Relaxed structures: Ti2InN

In Ti2InN, one In atom in 8 was replaced by Ga, Cd or Sn. All runs used one cell of 32 atoms, in which the atoms and the lattice relaxed.

Ti2InN (P63/mmc), relaxed in HSE12s:
{"group": "P6_3/mmc", "cell": {"a": 3.035, "c": 14.05}, "sites": [["In", "2d", "1/3", "2/3", 0.75], ["N", "2a", 0, 0, 0], ["Ti", "4f", "1/3", "2/3", 0.0796]]}

Ga substituting for In in Ti2InN (P63/mmc), 1 in 8, relaxed in r2SCAN:
{"group": "P-6m2", "cell": {"a": 6.12, "c": 13.944}, "sites": [["Ga", "1a", 0, 0, 0], ["In", "1f", "2/3", "1/3", 0.5], ["In", "3j", 0.5006, 0.0012, 0], ["In", "3k", 0.1668, 0.3335, 0.5], ["N", "2h", "1/3", "2/3", 0.2476], ["N", "6n", 0.3326, 0.1663, 0.2483], ["Ti", "2g", 0, 0, 0.3287], ["Ti", "2i", "2/3", "1/3", 0.1693], ["Ti", "6n", 0.0008, 0.5004, 0.3283], ["Ti", "6n", 0.1654, 0.3308, 0.167]]}

Ga substituting for In in Ti2InN (P63/mmc), 1 in 8, relaxed in PBEsol:
{"group": "P-6m2", "cell": {"a": 6.083, "c": 13.826}, "sites": [["Ga", "1a", 0, 0, 0], ["In", "1f", "2/3", "1/3", 0.5], ["In", "3j", 0.5005, 0.001, 0], ["In", "3k", 0.1668, 0.3336, 0.5], ["N", "2h", "1/3", "2/3", 0.2475], ["N", "6n", 0.3327, 0.1663, 0.2484], ["Ti", "2g", 0, 0, 0.3285], ["Ti", "2i", "2/3", "1/3", 0.1695], ["Ti", "6n", 0.0008, 0.5004, 0.328], ["Ti", "6n", 0.1654, 0.3309, 0.1675]]}

Ga substituting for In in Ti2InN (P63/mmc), 1 in 8, relaxed in r2SCAN+SOC:
{"group": "P-6m2", "cell": {"a": 6.119, "c": 13.941}, "sites": [["Ga", "1a", 0, 0, 0], ["In", "1f", "2/3", "1/3", 0.5], ["In", "3j", 0.5006, 0.0012, 0], ["In", "3k", 0.1668, 0.3335, 0.5], ["N", "2h", "1/3", "2/3", 0.2476], ["N", "6n", 0.3327, 0.1663, 0.2483], ["Ti", "2g", 0, 0, 0.3286], ["Ti", "2i", "2/3", "1/3", 0.1691], ["Ti", "6n", 0.0007, 0.5003, 0.3283], ["Ti", "6n", 0.1655, 0.3309, 0.167]]}

Ga substituting for In in Ti2InN (P63/mmc), 1 in 8, relaxed in HSE06:
{"group": "P-6m2", "cell": {"a": 6.07, "c": 13.971}, "sites": [["Ga", "1a", 0, 0, 0], ["In", "1f", "2/3", "1/3", 0.5], ["In", "3j", 0.5005, 0.001, 0], ["In", "3k", 0.1668, 0.3336, 0.5], ["N", "2h", "1/3", "2/3", 0.2477], ["N", "6n", 0.3326, 0.1663, 0.2483], ["Ti", "2g", 0, 0, 0.3287], ["Ti", "2i", "2/3", "1/3", 0.1693], ["Ti", "6n", 0.0006, 0.5003, 0.3284], ["Ti", "6n", 0.1655, 0.331, 0.1673]]}

Ga substituting for In in Ti2InN (P63/mmc), 1 in 8, relaxed in HSE12s:
{"group": "P-6m2", "cell": {"a": 6.052, "c": 13.972}, "sites": [["Ga", "1a", 0, 0, 0], ["In", "1f", "2/3", "1/3", 0.5], ["In", "3j", 0.5005, 0.001, 0], ["In", "3k", 0.1668, 0.3336, 0.5], ["N", "2h", "1/3", "2/3", 0.2478], ["N", "6n", 0.3327, 0.1663, 0.2483], ["Ti", "2g", 0, 0, 0.3287], ["Ti", "2i", "2/3", "1/3", 0.1692], ["Ti", "6n", 0.0006, 0.5003, 0.3284], ["Ti", "6n", 0.1655, 0.331, 0.1673]]}

Cd substituting for In in Ti2InN (P63/mmc), 1 in 8, relaxed in r2SCAN:
{"group": "P-6m2", "cell": {"a": 6.148, "c": 13.993}, "sites": [["Cd", "1a", 0, 0, 0], ["In", "1f", "2/3", "1/3", 0.5], ["In", "3j", 0.5002, 0.0003, 0], ["In", "3k", 0.1666, 0.3333, 0.5], ["N", "2h", "1/3", "2/3", 0.2493], ["N", "6n", 0.3339, 0.167, 0.2501], ["Ti", "2g", 0, 0, 0.3291], ["Ti", "2i", "2/3", "1/3", 0.1711], ["Ti", "6n", 0.0002, 0.5001, 0.3294], ["Ti", "6n", 0.1662, 0.3324, 0.1716]]}

Cd substituting for In in Ti2InN (P63/mmc), 1 in 8, relaxed in PBEsol:
{"group": "P-6m2", "cell": {"a": 6.113, "c": 13.861}, "sites": [["Cd", "1a", 0, 0, 0], ["In", "1f", "2/3", "1/3", 0.5], ["In", "3j", 0.5002, 0.0004, 0], ["In", "3k", 0.1667, 0.3333, 0.5], ["N", "2h", "1/3", "2/3", 0.2495], ["N", "6n", 0.3338, 0.1669, 0.25], ["Ti", "2g", 0, 0, 0.3286], ["Ti", "2i", "2/3", "1/3", 0.1715], ["Ti", "6n", 0.0001, 0.5001, 0.329], ["Ti", "6n", 0.1663, 0.3326, 0.1718]]}

Cd substituting for In in Ti2InN (P63/mmc), 1 in 8, relaxed in r2SCAN+SOC:
{"group": "P-6m2", "cell": {"a": 6.147, "c": 13.988}, "sites": [["Cd", "1a", 0, 0, 0], ["In", "1f", "2/3", "1/3", 0.5], ["In", "3j", 0.5002, 0.0003, 0], ["In", "3k", 0.1666, 0.3333, 0.5], ["N", "2h", "1/3", "2/3", 0.2493], ["N", "6n", 0.3339, 0.167, 0.2501], ["Ti", "2g", 0, 0, 0.3291], ["Ti", "2i", "2/3", "1/3", 0.1711], ["Ti", "6n", 0.0002, 0.5001, 0.3294], ["Ti", "6n", 0.1662, 0.3323, 0.1715]]}

Cd substituting for In in Ti2InN (P63/mmc), 1 in 8, relaxed in HSE06:
{"group": "P-6m2", "cell": {"a": 6.118, "c": 13.95}, "sites": [["Cd", "1a", 0, 0, 0], ["In", "1f", "2/3", "1/3", 0.5], ["In", "3j", 0.5001, 0.0003, 0], ["In", "3k", "1/6", 0.3333, 0.5], ["N", "2h", "1/3", "2/3", 0.2493], ["N", "6n", 0.334, 0.167, 0.2501], ["Ti", "2g", 0, 0, 0.3286], ["Ti", "2i", "2/3", "1/3", 0.1717], ["Ti", "6n", 0.0003, 0.5001, 0.329], ["Ti", "6n", 0.1661, 0.3323, 0.1721]]}

Cd substituting for In in Ti2InN (P63/mmc), 1 in 8, relaxed in HSE12s:
{"group": "P-6m2", "cell": {"a": 6.098, "c": 13.959}, "sites": [["Cd", "1a", 0, 0, 0], ["In", "1f", "2/3", "1/3", 0.5], ["In", "3j", 0.5001, 0.0002, 0], ["In", "3k", 0.1667, 0.3333, 0.5], ["N", "2h", "1/3", "2/3", 0.2492], ["N", "6n", 0.334, 0.167, 0.2501], ["Ti", "2g", 0, 0, 0.3287], ["Ti", "2i", "2/3", "1/3", 0.1718], ["Ti", "6n", 0.0003, 0.5001, 0.3291], ["Ti", "6n", 0.1661, 0.3323, 0.1722]]}

Sn substituting for In in Ti2InN (P63/mmc), 1 in 8, relaxed in r2SCAN:
{"group": "P-6m2", "cell": {"a": 6.136, "c": 14.016}, "sites": [["In", "1f", "2/3", "1/3", 0.5], ["In", "3j", 0.5005, 0.0011, 0], ["In", "3k", 0.1667, 0.3334, 0.5], ["N", "2h", "1/3", "2/3", 0.25], ["N", "6n", 0.3327, 0.1664, 0.2498], ["Sn", "1a", 0, 0, 0], ["Ti", "2g", 0, 0, 0.3295], ["Ti", "2i", "2/3", "1/3", 0.1699], ["Ti", "6n", 0.0002, 0.5001, 0.3294], ["Ti", "6n", 0.1668, 0.3335, 0.1689]]}

Sn substituting for In in Ti2InN (P63/mmc), 1 in 8, relaxed in PBEsol:
{"group": "P-6m2", "cell": {"a": 6.099, "c": 13.894}, "sites": [["In", "1f", "2/3", "1/3", 0.5], ["In", "3j", 0.5005, 0.0009, 0], ["In", "3k", 0.1667, 0.3334, 0.5], ["N", "2h", "1/3", "2/3", 0.2498], ["N", "6n", 0.3328, 0.1664, 0.2498], ["Sn", "1a", 0, 0, 0], ["Ti", "2g", 0, 0, 0.3292], ["Ti", "2i", "2/3", "1/3", 0.1702], ["Ti", "6n", 0.0002, 0.5001, 0.3291], ["Ti", "6n", 0.1667, 0.3335, 0.1692]]}

Sn substituting for In in Ti2InN (P63/mmc), 1 in 8, relaxed in r2SCAN+SOC:
{"group": "P-6m2", "cell": {"a": 6.138, "c": 14.005}, "sites": [["In", "1f", "2/3", "1/3", 0.5], ["In", "3j", 0.5005, 0.0011, 0], ["In", "3k", 0.1667, 0.3334, 0.5], ["N", "2h", "1/3", "2/3", 0.25], ["N", "6n", 0.3327, 0.1664, 0.2498], ["Sn", "1a", 0, 0, 0], ["Ti", "2g", 0, 0, 0.3295], ["Ti", "2i", "2/3", "1/3", 0.17], ["Ti", "6n", 0.0002, 0.5001, 0.3293], ["Ti", "6n", 0.1668, 0.3336, 0.1689]]}

Sn substituting for In in Ti2InN (P63/mmc), 1 in 8, relaxed in HSE06:
{"group": "P-6m2", "cell": {"a": 6.091, "c": 14.018}, "sites": [["In", "1f", "2/3", "1/3", 0.5], ["In", "3j", 0.5006, 0.0011, 0], ["In", "3k", 0.1667, 0.3335, 0.5], ["N", "2h", "1/3", "2/3", 0.2501], ["N", "6n", 0.3327, 0.1664, 0.2499], ["Sn", "1a", 0, 0, 0], ["Ti", "2g", 0, 0, 0.3294], ["Ti", "2i", "2/3", "1/3", 0.17], ["Ti", "6n", 0.0002, 0.5001, 0.3292], ["Ti", "6n", 0.1667, 0.3334, 0.169]]}

Sn substituting for In in Ti2InN (P63/mmc), 1 in 8, relaxed in HSE12s:
{"group": "P-6m2", "cell": {"a": 6.075, "c": 14.008}, "sites": [["In", "1f", "2/3", "1/3", 0.5], ["In", "3j", 0.5006, 0.0011, 0], ["In", "3k", 0.1667, 0.3335, 0.5], ["N", "2h", "1/3", "2/3", 0.2502], ["N", "6n", 0.3327, 0.1664, 0.2499], ["Sn", "1a", 0, 0, 0], ["Ti", "2g", 0, 0, 0.3293], ["Ti", "2i", "2/3", "1/3", 0.1701], ["Ti", "6n", 0.0002, 0.5001, 0.3291], ["Ti", "6n", 0.1667, 0.3334, 0.1691]]}
